Relaxed structures: HfZrTi2Ir4Si4

Shear strain was applied to HfZrTi2Ir4Si4 between [100] and [010]. The strain is the decrease of the right angle between them, in hundredths of a radian. Indices refer to the conventional cell of the ordered crystal (Pm). Only the atoms relaxed in the strained cells.

HfZrTi2Ir4Si4 (Pm), relaxed in PBE:
{"group": "Pm", "cell": {"a": 6.424, "b": 3.921, "c": 7.341, "beta": 90.04}, "sites": [["Hf", "1b", 0.2686, 0.5, 0.6799], ["Ir", "1a", 0.0975, 0, 0.935], ["Ir", "1a", 0.5931, 0, 0.5633], ["Ir", "1b", 0.4034, 0.5, 0.0629], ["Ir", "1b", 0.9058, 0.5, 0.44], ["Si", "1a", 0.4812, 0, 0.878], ["Si", "1a", 0.9665, 0, 0.6239], ["Si", "1b", 0.0314, 0.5, 0.123], ["Si", "1b", 0.5197, 0.5, 0.3776], ["Ti", "1a", 0.2279, 0, 0.3175], ["Ti", "1b", 0.7726, 0.5, 0.8202], ["Zr", "1a", 0.7322, 0, 0.1788]]}

HfZrTi2Ir4Si4 (Pm), +1.5% shear strain between [100] and [010], relaxed in PBE:
12
Lattice="-0.0294 -3.9211 0 6.4244 0.0482 0 -0.0046 0 7.3411" pbc="T T T"
Ir 2.577 -1.946 0.462
Si 0.186 -1.958 0.903
Zr 4.673 -3.882 1.313
Ti 1.462 0.01 2.331
Si 3.323 -1.927 2.772
Ir 5.803 -1.92 3.23
Ir 3.778 -3.887 4.135
Si 6.206 0.045 4.58
Hf 1.708 -1.952 4.992
Ti 4.946 -1.921 6.021
Si 3.087 0.014 6.445
Ir 0.592 -3.913 6.864

HfZrTi2Ir4Si4 (Pm), +3% shear strain between [100] and [010], relaxed in PBE:
12
Lattice="-0.0588 -3.9211 0 6.4244 0.0964 0 -0.0046 -0.0001 7.3411" pbc="T T T"
Ir 2.562 -1.932 0.462
Si 0.172 -1.955 0.902
Zr 4.643 -3.843 1.313
Ti 1.46 0.02 2.33
Si 3.308 -1.893 2.773
Ir 5.789 -1.881 3.229
Ir 3.749 -3.854 4.136
Si 6.206 0.089 4.58
Hf 1.694 -1.944 4.992
Ti 4.933 -1.881 6.02
Si 3.087 0.029 6.446
Ir 0.563 -3.904 6.863

HfZrTi2Ir4Si4 (Pm), +4.5% shear strain between [100] and [010], relaxed in PBE:
12
Lattice="-0.0882 -3.9211 0 6.4244 0.1446 0 -0.0046 -0.0001 7.3411" pbc="T T T"
Ir 2.548 -1.917 0.462
Si 0.158 -1.952 0.902
Zr 4.612 -3.804 1.314
Ti 1.457 0.03 2.33
Si 3.294 -1.859 2.774
Ir 5.775 -1.841 3.228
Ir 3.72 -3.82 4.136
Si 6.205 0.134 4.579
Hf 1.68 -1.936 4.992
Ti 4.921 -1.842 6.019
Si 3.087 0.043 6.447
Ir 0.532 -3.895 6.863
